Relaxed structures: Y2InGa3N6

Biaxial strain was applied to Y2InGa3N6 in the (0001) plane. Positive strain is tensile. The atoms and the rest of the lattice relaxed, so that the only stress is the imposed one.

Y2InGa3N6 (P31m), -1% biaxial strain in the (0001) plane, relaxed in PBEsol (VASP):
{"group": "P31m", "cell": {"a": 5.886, "c": 5.597}, "sites": [["Ga", "3c", 0, 0.331, 0.4957], ["In", "1a", 0, 0, 0.9989], ["N", "1a", 0, 0, 0.6091], ["N", "2b", "1/3", "2/3", 0.5931], ["N", "3c", 0, 0.324, 0.1535], ["Y", "2b", "1/3", "2/3", 0.0042]]}

Y2InGa3N6 (P31m), -2% biaxial strain in the (0001) plane, relaxed in PBEsol (VASP):
{"group": "P31m", "cell": {"a": 5.826, "c": 5.644}, "sites": [["Ga", "3c", 0, 0.3315, 0.495], ["In", "1a", 0, 0, 0.9972], ["N", "1a", 0, 0, 0.6102], ["N", "2b", "1/3", "2/3", 0.594], ["N", "3c", 0, 0.3245, 0.1555], ["Y", "2b", "1/3", "2/3", 0.0014]]}

Y2InGa3N6 (P31m), -3% biaxial strain in the (0001) plane, relaxed in PBEsol (VASP):
{"group": "P31m", "cell": {"a": 5.767, "c": 5.688}, "sites": [["Ga", "3c", 0, 0.6681, 0.5056], ["In", "1a", 0, 0, 0.0044], ["N", "1a", 0, 0, 0.3886], ["N", "2b", "1/3", "2/3", 0.4051], ["N", "3c", 0, 0.6749, 0.8425], ["Y", "2b", "1/3", "2/3", 0.0012]]}

Y2InGa3N6 (P31m), -3% biaxial strain in the (0001) plane, other dimensions held, relaxed in PBEsol (VASP):
{"group": "P31m", "cell": {"a": 5.767, "c": 5.548}, "sites": [["Ga", "3c", 0, 0.6686, 0.5034], ["In", "1a", 0, 0, 0.0043], ["N", "1a", 0, 0, 0.391], ["N", "2b", "1/3", "2/3", 0.4072], ["N", "3c", 0, 0.6762, 0.8443], ["Y", "2b", "1/3", "2/3", 0.9987]]}
